Crystal record: Gd2AlGe2 (C2/c)

The starting structure is Materials Project mp-20816.

VASP relaxed the atoms and the lattice in PBE+U, with PBE PAW potentials (Al, Ge_d, Gd), a 520 eV cutoff, Gaussian smearing of 0.1 eV, U = 6 eV on Gd f and 5×5×4 k-points along the computed cell's own vectors. The spins are collinear and spin–orbit coupling is left out, so no moment has an orbital part. An atom's moment is the part within a sphere round it, so the atoms' moments needn't add up to the cell's. In a test, a search of spin orders like the one below ended with antiparallel spins for three in four known antiferromagnets, and with parallel ones for seven in eight ferromagnets.

Computing times, on virtual CPUs of a shared Intel Xeon server
Method | k-points | Work | Runs | Total CPU time
PBE+U (VASP) | 5×5×4 | 1 cell of 10 atoms, relaxed | 6 | 35 h
A total includes any relaxation, mostly from another method's geometry, and further runs for band edges, spin states, other properties or references, whose cells and meshes can differ.

The PBE+U formation energy is against the pure elements, each relaxed by the same method, and has no fitted corrections. In a test on known compounds, such values lay typically 0.05 eV per atom from measured enthalpies, and over 0.18 in one case of ten. It doesn't show whether the crystal is stable against other compounds.

The crystal is monoclinic (C2/c). Its 10-atom cell in fractional coordinates:
a, b, c = 5.842, 5.842, 7.819 Å; α, β, γ = 102.85°, 102.85°, 58.67°
Al 0.8324 0.1676 0.75
Al 0.1676 0.8324 0.25
Ge 0.2653 0.0089 0.9978
Ge 0.7347 0.9911 0.0022
Ge 0.0089 0.2653 0.4978
Ge 0.9911 0.7347 0.5022
Gd 0.7746 0.5164 0.1475
Gd 0.2254 0.4836 0.8525
Gd 0.5164 0.7746 0.6475
Gd 0.4836 0.2254 0.3525

Spin moments in μB, in the same order of atoms:
PBE+U: −0.02 −0.02 −0.03 −0.03 −0.03 −0.03 6.99 6.99 6.99 6.99

Net spin moment of the 10-atom cell: PBE+U gives 29.60 μB
Formation energy: PBE+U gives −0.711 eV/atom
Volume: PBE+U gives 22.04 Å³ per atom

In PBE+U the state given has parallel spins, and no gap or one of under 0.1 eV. Its spins started with sizes of 7 μB on Gd. The crystal was first relaxed from a start with parallel spins, and two other patterns of signs were then tried at that geometry. The first state is the one given. The nearest other had antiparallel spins that cancel, and lay 14 meV per atom of Gd above it. An order that wasn't tried may lie lower. The relaxation kept the symmetry of the atoms and their starting spins. Any distortions of under 0.02 Å were then averaged out.